Trigonal CoPtNi2 from first principles

This crystal was modelled from FePtNi2 (R-3m; itself made from Ni3Fe by substitution) by replacing Fe by Co.

Structure relaxed by PBEsol in the program VASP. Also run on that structure: r2SCAN (VASP). Relaxed separately: the machine-learned potential PET-OMat-S.

Computing times, on virtual CPUs of a shared server
Method | k-points | One run
PBEsol (VASP) | 16×16×16 | 3.9 min on 4 CPUs
r2SCAN (VASP) | 16×16×16 | 14 min on 8 CPUs
PET-OMat-S | n/a | under 1 s on 1 CPU
One run is the wall time to compute the 4-atom cell from scratch, at fixed geometry with those k-points, plus any analysis of its bands, orbitals and charges, which differs between methods.

The density of states is a broadened average over interpolated bands, and can be 20% or more from the value at the Fermi level itself. The Fermi velocity is from interpolated bands, which at times puts it 10 to 20% too low. Bulk CoPtNi2 was computed with parallel spins. At its relaxed geometry under PBEsol, one antiparallel start ends about 105 meV per magnetic atom higher, and no other order was tried.

data_CoPtNi2
_symmetry_space_group_name_H-M 'R-3m'
_symmetry_Int_Tables_number 166
_cell_length_a 2.591
_cell_length_b 2.591
_cell_length_c 24.543
_cell_angle_alpha 90
_cell_angle_beta 90
_cell_angle_gamma 120
loop_
_atom_site_label
_atom_site_fract_x
_atom_site_fract_y
_atom_site_fract_z
Co1 0 0 0
Ni1 0 0 0.2554
Pt1 0 0 0.5

At 0 K, PET-OMat-S finds no imaginary vibration in a supercell of 64 atoms. In PBEsol it is unstable against its elements.

Property | PBEsol | PET-OMat-S | r2SCAN
Formation energy (eV/atom) | 0.030 | 0.013 | n/a
Spin moment per atom (μB) | 0.84 | n/a | 0.91
Volume per atom (Å³) | 11.89 | 12.32 | n/a
Bulk modulus (GPa) | n/a | 211 | n/a
Density of states at E_F (states/eV per atom) | 1.22 | n/a | 1.05
Mean Fermi velocity (10⁵ m/s) | 3.1 | n/a | 3.5

It has no band gap in PBEsol, and the states at the Fermi level are mainly Ni d and Co d.